Relaxed structures: ZrMoS4

In ZrMoS4, one S atom in 16 (next to 3 Mo) was replaced by P, Se or Br. All runs used one cell of 24 atoms, in which the atoms and the lattice relaxed.

ZrMoS4 (P-6m2), relaxed in r2SCAN+D3(BJ) (VASP):
{"group": "P-6m2", "cell": {"a": 3.361, "c": 12.28}, "sites": [["Mo", "1c", "1/3", "2/3", 0], ["S", "2h", "1/3", "2/3", 0.3683], ["S", "2i", "2/3", "1/3", 0.1218], ["Zr", "1f", "2/3", "1/3", 0.5]]}

P substituting for S (next to 3 Mo) in ZrMoS4 (P-6m2), 1 in 16, relaxed in r2SCAN+D3(BJ) (VASP):
{"group": "P3m1", "cell": {"a": 6.754, "c": 12.12}, "sites": [["Mo", "1c", "2/3", "1/3", 0.7467], ["Mo", "3d", 0.1672, 0.3344, 0.7484], ["P", "1a", 0, 0, 0.6281], ["S", "1a", 0, 0, 0.8709], ["S", "1c", "2/3", "1/3", 0.1233], ["S", "1c", "2/3", "1/3", 0.3892], ["S", "3d", 0.0008, 0.5004, 0.6259], ["S", "3d", 0.1622, 0.3244, 0.383], ["S", "3d", 0.1715, 0.3429, 0.1171], ["S", "3d", 0.502, 0.004, 0.8709], ["Zr", "1a", 0, 0, 0.2348], ["Zr", "3d", 0.5001, 0.0002, 0.2569]]}

P substituting for S (next to 3 Mo) in ZrMoS4 (P-6m2), 1 in 16, relaxed in PBE+D3(BJ) (VASP):
{"group": "P3m1", "cell": {"a": 6.704, "c": 11.801}, "sites": [["Mo", "1c", "2/3", "1/3", 0.7469], ["Mo", "3d", 0.1676, 0.3353, 0.7482], ["P", "1a", 0, 0, 0.6216], ["S", "1a", 0, 0, 0.8732], ["S", "1c", "2/3", "1/3", 0.1201], ["S", "1c", "2/3", "1/3", 0.3953], ["S", "3d", 0.001, 0.5005, 0.6218], ["S", "3d", 0.1606, 0.3211, 0.3877], ["S", "3d", 0.173, 0.3461, 0.1127], ["S", "3d", 0.5018, 0.0036, 0.8748], ["Zr", "1a", 0, 0, 0.231], ["Zr", "3d", 0.5001, 0.0003, 0.2588]]}

Se substituting for S (next to 3 Mo) in ZrMoS4 (P-6m2), 1 in 16, relaxed in r2SCAN+D3(BJ) (VASP):
{"group": "P3m1", "cell": {"a": 6.741, "c": 12.33}, "sites": [["Mo", "1c", "2/3", "1/3", 0.7519], ["Mo", "3d", 0.1687, 0.3374, 0.752], ["S", "1a", 0, 0, 0.8704], ["S", "1c", "2/3", "1/3", 0.1219], ["S", "1c", "2/3", "1/3", 0.3842], ["S", "3d", 0.0004, 0.5002, 0.6308], ["S", "3d", 0.1636, 0.3271, 0.379], ["S", "3d", 0.1703, 0.3406, 0.117], ["S", "3d", 0.5003, 0.0007, 0.8734], ["Se", "1a", 0, 0, 0.6185], ["Zr", "1a", 0, 0, 0.2363], ["Zr", "3d", 0.5001, 0.0002, 0.2534]]}

Br substituting for S (next to 3 Mo) in ZrMoS4 (P-6m2), 1 in 16, relaxed in r2SCAN+D3(BJ) (VASP):
{"group": "P3m1", "cell": {"a": 6.765, "c": 12.295}, "sites": [["Br", "1a", 0, 0, 0.6121], ["Mo", "1c", "2/3", "1/3", 0.7543], ["Mo", "3d", 0.1711, 0.3422, 0.7518], ["S", "1a", 0, 0, 0.8673], ["S", "1c", "2/3", "1/3", 0.1182], ["S", "1c", "2/3", "1/3", 0.3808], ["S", "3d", 0.0034, 0.5017, 0.8747], ["S", "3d", 0.1668, 0.3335, 0.3803], ["S", "3d", 0.1668, 0.3336, 0.1181], ["S", "3d", 0.5003, 0.0006, 0.6324], ["Zr", "1a", 0, 0, 0.248], ["Zr", "3d", 0.5001, 0.0003, 0.2492]]}

Br substituting for S (next to 3 Mo) in ZrMoS4 (P-6m2), 1 in 16, relaxed in PBE+D3(BJ) (VASP):
{"group": "P3m1", "cell": {"a": 6.705, "c": 12.048}, "sites": [["Br", "1a", 0, 0, 0.6089], ["Mo", "1c", "2/3", "1/3", 0.7541], ["Mo", "3d", 0.1706, 0.3411, 0.7518], ["S", "1a", 0, 0, 0.8716], ["S", "1c", "2/3", "1/3", 0.1141], ["S", "1c", "2/3", "1/3", 0.3848], ["S", "3d", 0.0032, 0.5016, 0.8782], ["S", "3d", 0.1668, 0.3336, 0.1142], ["S", "3d", 0.1669, 0.3338, 0.3843], ["S", "3d", 0.5003, 0.0006, 0.6285], ["Zr", "1a", 0, 0, 0.2482], ["Zr", "3d", 0.5002, 0.0004, 0.2491]]}
